Trigonal LiAg3TiSe3S from first principles

LiAg3TiSe3S was built from LiAg3ZrSe4 (P-43m) by replacing Zr by Ti, then replacing 25% of the Se by S in an ordered pattern.

How was it computed?
The geometry is from r2SCAN (our DFT code, 500 eV cutoff) under symmetry constraints. Single-point runs followed with the hybrid HSE06 (our DFT code). Values from PBEsol (VASP) follow a separate relaxation.

Computing times, on virtual CPUs of a shared AMD EPYC server
Method | k-points | One run
r2SCAN (our DFT code) | 5×5×5 | 69 s on 1 CPU
PBEsol (VASP) | 5×5×5 | not given
DD-RSH-CAM (VASP) | 3×3×3 | not given
HSE06 (our DFT code) | 3×3×3 | 63 s on 1 CPU
PBEsol+DMFT (w2dynamics) | 6×6×6 | not given
One run is the wall time to compute the 9-atom cell from scratch, at fixed geometry with those k-points, plus any analysis of its bands, orbitals and charges, which differs between methods. One run of DD-RSH-CAM (VASP) leaves out the run for its permittivity. DMFT's k-points and times are for primitive cells, which can have fewer atoms, and one run covers its bands and all the iterations of its loop.

The formation energy's elemental references include the S8 molecule.

Where are the atoms?
The crystal is trigonal (R3m). Its primitive cell in POSCAR format:
LiAg3TiSe3S
1.0
6.0777 0.0028 0.0028
0.0028 6.0777 0.0028
0.0028 0.0028 6.0777
Li S Se Ti Ag
1 1 3 1 3
Direct
0.0242 0.0242 0.0242
0.2753 0.2753 0.2753
0.2596 0.7316 0.7316
0.7316 0.7316 0.2596
0.7316 0.2596 0.7316
0.4975 0.4975 0.4975
0.9985 0.4909 0.4909
0.4909 0.9985 0.4909
0.4909 0.4909 0.9985

What is known of its stability?
At 0 K, r2SCAN finds no imaginary vibration at the zone centre, though the machine-learned potential SevenNet-0+D3(BJ) finds it unstable, with imaginary vibration at the zone centre (down to 39i cm⁻¹).

What does the calculation predict?
Property | Method and value
Band gap (eV) | r2SCAN gives 1.49, HSE06 gives 2.16, PBEsol gives 1.27
Formation energy (eV/atom) | r2SCAN gives −0.744, PBEsol gives −0.628
Volume per atom (Å³) | r2SCAN gives 24.94, PBEsol gives 23.74
Mean static permittivity | r2SCAN gives 15.1, PBEsol gives 12.1

In r2SCAN the gap is indirect; the valence edge is mainly Se p and Ag d; the conduction edge is mainly Ti d. The hybrid DD-RSH-CAM in the program VASP disagrees on the band gap, giving 2.78 eV. Dynamical mean-field theory (PBEsol+DMFT in w2dynamics; U = 3.7 eV and J = 0.57 eV on Ti d; a static U of 3 eV on S p and 3 eV on Se p) describes the paramagnet at 600 K. Such results depend on U and J, and a gap is typically 0.6 eV off. The paramagnet is an insulator, whose states are 7% Ti d just below the gap and 69% just above. It has a gap of about 1.3 eV and no large unscreened d moment.